Mg2NiGaO5 (Ima2)

The starting structure is that of Ca2MnAlO5 (Ima2), with Mn replaced by Ni, Ca replaced by Mg, and Al replaced by Ga.

Method
VASP relaxed the atoms and the lattice in PBE+U, with PBE PAW potentials (O, Mg, Ni_pv, Ga_d), a 520 eV cutoff, Gaussian smearing of 0.05 eV, U = 6.2 eV on Ni d and 5×5×5 k-points along the computed cell's own vectors. r2SCAN was run once at that geometry, with no U, from the same starting spins. The spins are collinear and spin–orbit coupling is left out, so no moment has an orbital part. An atom's moment is the part within a sphere round it, so the atoms' moments needn't add up to the cell's. In a test, such moments on V to Ni lay typically 0.2 to 0.4 μB from measured ordered moments. In a test, a search of spin orders like the one below ended with antiparallel spins for three in four known antiferromagnets, and with parallel ones for seven in eight ferromagnets.

Computing times, on virtual CPUs of a shared Intel Xeon server
Method | k-points | Work | Runs | Total CPU time
PBE+U (VASP) | 5×5×5 | 1 cell of 18 atoms, relaxed | 8 | 3.8 h
r2SCAN (VASP) | 5×5×5 | 1 cell of 18 atoms, fixed geometry | 1 | 32 min
A total includes any relaxation, mostly from another method's geometry, and further runs for band edges, spin states, other properties or references, whose cells and meshes can differ.

In a metal, r2SCAN tends to overstate moments. The PBE+U formation energy is against the pure elements, each relaxed by the same method but with no U on Ni. It includes the fitted corrections of Wang et al. (2021) that the Materials Project uses: −0.687 eV for each O and −2.541 eV for each Ni. In a test on known compounds, such values lay typically 0.05 eV per atom from measured enthalpies, and over 0.18 in one case of ten. It doesn't show whether the crystal is stable against other compounds.

Structure
The crystal is orthorhombic, Ima2 (No. 46), with a = 13.927 Å, b = 5.197 Å, c = 5.179 Å. These and the sites are of the conventional cell, and the computed one has 18 atoms.

Element | Site | Position | Spin moment in PBE+U (μB) | Spin moment in r2SCAN (μB)
O | 4b | 3/4, 0.1196, 0.0897 | 0.00 | 0.00
O | 8c | 0.1416, 0.3708, 0.0792 | −0.01 | 0.04
O | 8c | 0.5451, 0.2335, 0.2498 | −0.15 | −0.04
Mg | 8c | 0.1161, 0.4929, 0.4656 | 0.00 | 0.00
Ni | 4a | 0, 0, 0.5077 | 1.36 | 0.97
Ga | 4b | 3/4, 0.0333, 0.4534 | 0.01 | 0.00

Results
Net spin moment of the 18-atom cell: PBE+U gives 2.00 μB, r2SCAN gives 2.00 μB
Formation energy: PBE+U gives −2.188 eV/atom
Volume: PBE+U gives 10.41 Å³ per atom

In PBE+U the state given has parallel spins, and no gap or one of under 0.1 eV. Its spins started with sizes of 1 μB on Ni. The crystal was first relaxed from a start with parallel spins, and one other pattern of signs was then tried at that geometry. The first state is the one given. The other had antiparallel spins that cancel, and lay 96 meV per atom of Ni above it. An order that wasn't tried may lie lower. The relaxation kept the symmetry of the atoms and their starting spins. Any distortions of under 0.02 Å were then averaged out.